Relaxed structures: SrPdZnGa2

One point defect at a time was put into SrPdZnGa2: Sr vacancy; Pd vacancy; Zn-on-Pd antisite. The perfect cell has 25 atoms. Its lattice was held, and the atoms relaxed.

SrPdZnGa2 (I-4m2), relaxed in r2SCAN:
{"group": "I-4m2", "cell": {"a": 4.428, "c": 10.297}, "sites": [["Ga", "4e", 0, 0, 0.3715], ["Pd", "2d", 0, 0.5, 0.75], ["Sr", "2a", 0, 0, 0], ["Zn", "2c", 0, 0.5, 0.25]]}

SrPdZnGa2 (I-4m2), relaxed in PBEsol:
{"group": "I-4m2", "cell": {"a": 4.367, "c": 10.321}, "sites": [["Ga", "4e", 0, 0, 0.3733], ["Pd", "2d", 0, 0.5, 0.75], ["Sr", "2a", 0, 0, 0], ["Zn", "2c", 0, 0.5, 0.25]]}

SrPdZnGa2 (I-4m2), relaxed in r2SCAN+D3(BJ):
{"group": "I-4m2", "cell": {"a": 4.393, "c": 10.245}, "sites": [["Ga", "4e", 0, 0, 0.3726], ["Pd", "2d", 0, 0.5, 0.75], ["Sr", "2a", 0, 0, 0], ["Zn", "2c", 0, 0.5, 0.25]]}

A neutral Sr vacancy in SrPdZnGa2 (I-4m2), 25-atom cell, relaxed in r2SCAN:
{"group": "I-4", "cell": {"a": 9.901, "c": 10.297}, "sites": [["Ga", "4e", 0, 0, 0.3786], ["Ga", "8g", 0.1085, 0.6982, 0.8678], ["Ga", "8g", 0.1087, 0.6973, 0.1304], ["Pd", "2d", 0, 0.5, 0.75], ["Pd", "8g", 0.0901, 0.1934, 0.246], ["Sr", "8g", 0.1027, 0.6966, 0.5006], ["Zn", "2c", 0, 0.5, 0.25], ["Zn", "8g", 0.0893, 0.1873, 0.7583]]}

A neutral Sr vacancy in SrPdZnGa2 (I-4m2), 25-atom cell, relaxed in PBEsol:
{"group": "I-4", "cell": {"a": 9.765, "c": 10.321}, "sites": [["Ga", "4e", 0, 0, 0.3798], ["Ga", "8g", 0.1076, 0.6982, 0.1284], ["Ga", "8g", 0.1083, 0.6985, 0.8702], ["Pd", "2d", 0, 0.5, 0.75], ["Pd", "8g", 0.0914, 0.1943, 0.2471], ["Sr", "8g", 0.1023, 0.6963, 0.5004], ["Zn", "2c", 0, 0.5, 0.25], ["Zn", "8g", 0.09, 0.1889, 0.7568]]}

A neutral Pd vacancy in SrPdZnGa2 (I-4m2), 25-atom cell, relaxed in r2SCAN:
{"group": "I-4", "cell": {"a": 9.901, "c": 10.297}, "sites": [["Ga", "4e", 0, 0, 0.3679], ["Ga", "8g", 0.0962, 0.6925, 0.1097], ["Ga", "8g", 0.0968, 0.7138, 0.8545], ["Pd", "8g", 0.0882, 0.2144, 0.2541], ["Sr", "2a", 0, 0, 0], ["Sr", "8g", 0.0964, 0.6989, 0.5136], ["Zn", "2c", 0, 0.5, 0.25], ["Zn", "8g", 0.1216, 0.1904, 0.7504]]}

A neutral Pd vacancy in SrPdZnGa2 (I-4m2), 25-atom cell, relaxed in PBEsol:
{"group": "I-4", "cell": {"a": 9.765, "c": 10.321}, "sites": [["Ga", "4e", 0, 0, 0.3644], ["Ga", "8g", 0.0908, 0.7154, 0.849], ["Ga", "8g", 0.0925, 0.6898, 0.1009], ["Pd", "8g", 0.088, 0.2211, 0.2545], ["Sr", "2a", 0, 0, 0], ["Sr", "8g", 0.0956, 0.702, 0.5165], ["Zn", "2c", 0, 0.5, 0.25], ["Zn", "8g", 0.1326, 0.1872, 0.7499]]}

A neutral Zn-on-Pd antisite in SrPdZnGa2 (I-4m2), 25-atom cell, relaxed in r2SCAN:
{"group": "I-4", "cell": {"a": 9.901, "c": 10.297}, "sites": [["Ga", "4e", 0, 0, 0.372], ["Ga", "8g", 0.0996, 0.7031, 0.1343], ["Ga", "8g", 0.1, 0.6973, 0.8811], ["Pd", "8g", 0.106, 0.1953, 0.2488], ["Sr", "2a", 0, 0, 0], ["Sr", "8g", 0.1001, 0.6998, 0.4962], ["Zn", "2c", 0, 0.5, 0.25], ["Zn", "2d", 0, 0.5, 0.75], ["Zn", "8g", 0.0949, 0.2039, 0.7485]]}

A neutral Zn-on-Pd antisite in SrPdZnGa2 (I-4m2), 25-atom cell, relaxed in PBEsol:
{"group": "I-4", "cell": {"a": 9.765, "c": 10.321}, "sites": [["Ga", "4e", 0, 0, 0.3747], ["Ga", "8g", 0.1003, 0.7018, 0.1309], ["Ga", "8g", 0.1013, 0.699, 0.8799], ["Pd", "8g", 0.1032, 0.1961, 0.2494], ["Sr", "2a", 0, 0, 0], ["Sr", "8g", 0.1, 0.6992, 0.4972], ["Zn", "2c", 0, 0.5, 0.25], ["Zn", "2d", 0, 0.5, 0.75], ["Zn", "8g", 0.0962, 0.2015, 0.749]]}

A neutral Zn-on-Pd antisite in SrPdZnGa2 (I-4m2), 25-atom cell, relaxed in r2SCAN+D3(BJ):
{"group": "I-4", "cell": {"a": 9.824, "c": 10.245}, "sites": [["Ga", "4e", 0, 0, 0.373], ["Ga", "8g", 0.0996, 0.7031, 0.1334], ["Ga", "8g", 0.0998, 0.6969, 0.8817], ["Pd", "8g", 0.1061, 0.1952, 0.2489], ["Sr", "2a", 0, 0, 0], ["Sr", "8g", 0.1002, 0.6998, 0.4962], ["Zn", "2c", 0, 0.5, 0.25], ["Zn", "2d", 0, 0.5, 0.75], ["Zn", "8g", 0.0951, 0.2038, 0.7485]]}
